Computed properties of ScPdNiIn (F-43m)

ScPdNiIn was built from ScIrNiIn (F-43m) by replacing Ir by Pd.

How was it computed?
Our DFT code relaxed the cell in r2SCAN, with our DFT code's soft PAW datasets, plane waves to 500 eV, Gaussian smearing of 0.1 eV. A copy was also relaxed with the hybrid HSE06 (our DFT code).

Computing times, on virtual CPUs of a shared AMD EPYC server
Method | k-points | One run
r2SCAN (our DFT code) | 10×10×10 | 32 s on 1 CPU
TPSS (VASP) | 10×10×10 | not given
HSE06 (our DFT code) | 8×8×8 | 34 s on 4 CPUs
One run is the wall time to compute the 4-atom cell from scratch, at fixed geometry with those k-points, plus any analysis of its bands, orbitals and charges, which differs between methods.

The properties listed below are for a state with no moment on Ni. The plasma energy is the unscreened one, from the bands' slopes on the Fermi surface, which was sampled on a fine grid of its own, and not on the k-mesh. It is not the plasmon's energy, which is shifted by transitions between bands. Among metals that have been measured, Drude fits to optical data mostly come within 10% of such values for simple and noble metals. They are up to about 40% lower for transition metals and their compounds, and lower still for strongly correlated ones. The resistivity is only the part that phonons cause in a perfect, ordered crystal, by the Boltzmann equation with harmonic phonons and no thermal expansion. In tests, half of 74 compounds measured 1.1 to 2 times r2SCAN's value, or 1.2 to 2.1 times PBEsol's, in part from their defects. A quarter measured more, carbides often several times as much, and a few about a third less than was computed. HSE06 tends to make a metal's bands too wide and its moments too large, so a GGA is often nearer to measurement.

Where are the atoms?
data_ScPdNiIn
_symmetry_space_group_name_H-M 'F-43m'
_symmetry_Int_Tables_number 216
_cell_length_a 6.392
_cell_length_b 6.392
_cell_length_c 6.392
_cell_angle_alpha 90
_cell_angle_beta 90
_cell_angle_gamma 90
loop_
_atom_site_label
_atom_site_fract_x
_atom_site_fract_y
_atom_site_fract_z
Sc1 0 0 0
Ni1 0.25 0.25 0.25
In1 0 0 0.5
Pd1 0.25 0.25 0.75

What is known of its stability?
At 0 K, r2SCAN finds no imaginary vibration in a supercell of 256 atoms.

What does the calculation predict?
Property | r2SCAN | HSE06
Formation energy (eV/atom) | −0.653 | −0.744
Volume per atom (Å³) | 16.32 | 16.43
Resistivity from phonons at 300 K (mean over directions), in μΩ cm | 18.0 | n/a
Drude plasma energy (mean over directions), in eV | 5.58 | n/a

It has no band gap in r2SCAN. It has none in HSE06 either.